Orthorhombic Cs2AuCl from first principles

Cs2AuCl was built from Cs2AgCl (Cmcm) by replacing Ag by Au.

How was it computed?
Structure relaxed by r2SCAN in our DFT code. Also run on that structure: SCAN+rVV10 (VASP). Relaxed separately: PBEsol (our DFT code) and the machine-learned potential PET-MAD-S 1.6.

Computing times, on virtual CPUs of a shared AMD EPYC server
Method | k-points | One run
r2SCAN (our DFT code) | 6×5×5 | 92 s on 1 CPU
r2SCAN (VASP) | 6×5×5 | not given
PBEsol (our DFT code) | 6×5×5 | 56 s on 1 CPU
SCAN+rVV10 (VASP) | 6×5×5 | not given
r2SCAN+rVV10 (our DFT code) | 6×5×5 | 94 s on 2 CPUs
HSE12s (VASP) | 3×3×3 | not given
HSE06 (VASP) | 3×3×3 | not given
PET-MAD-S 1.6 | n/a | under 1 s on 1 CPU
One run is the wall time to compute the 8-atom cell from scratch, at fixed geometry with those k-points, plus any analysis of its bands, orbitals and charges, which differs between methods.

SCAN+rVV10 is the meta-GGA SCAN with nonlocal correlation for dispersion forces. SCAN+rVV10 typically makes a semiconductor's gap 0.8 eV too narrow.

What does the calculation predict?
Property | r2SCAN | PBEsol | PET-MAD-S 1.6 | SCAN+rVV10
Band gap (eV) | 0.96 | 0.43 | n/a | 1.05
Formation energy (eV/atom) | −1.299 | −1.113 | −1.285 | n/a
Volume per atom (Å³) | 42.14 | 40.02 | 41.65 | n/a
Bulk modulus (GPa) | n/a | 13 | 13 | n/a
Harmonic-mean electron mass (m_e) | 0.758 | 0.709 | n/a | 0.724
Harmonic-mean hole mass (m_e) | 0.52 | 0.41 | n/a | 0.56
Shear modulus (GPa) | n/a | 6 | 5 | n/a
Debye temperature from elasticity (K) | n/a | 108 | 100 | n/a

In r2SCAN the gap is direct; the valence edge is mainly Au s. Local-orbital LDA in the program SIESTA disagrees on the volume per atom, giving 36.57 Å³.

What is known of its stability?
At 0 K, r2SCAN finds no imaginary vibration at the zone centre.

Where are the atoms?
data_Cs2AuCl
_symmetry_space_group_name_H-M 'Cmcm'
_symmetry_Int_Tables_number 63
_cell_length_a 5.007
_cell_length_b 27.161
_cell_length_c 4.958
_cell_angle_alpha 90
_cell_angle_beta 90
_cell_angle_gamma 90
loop_
_atom_site_label
_atom_site_fract_x
_atom_site_fract_y
_atom_site_fract_z
Cl1 0 0.1901 0.75
Au1 0 0.5318 0.25
Cs1 0 0.0641 0.75
Cs2 0 0.6823 0.25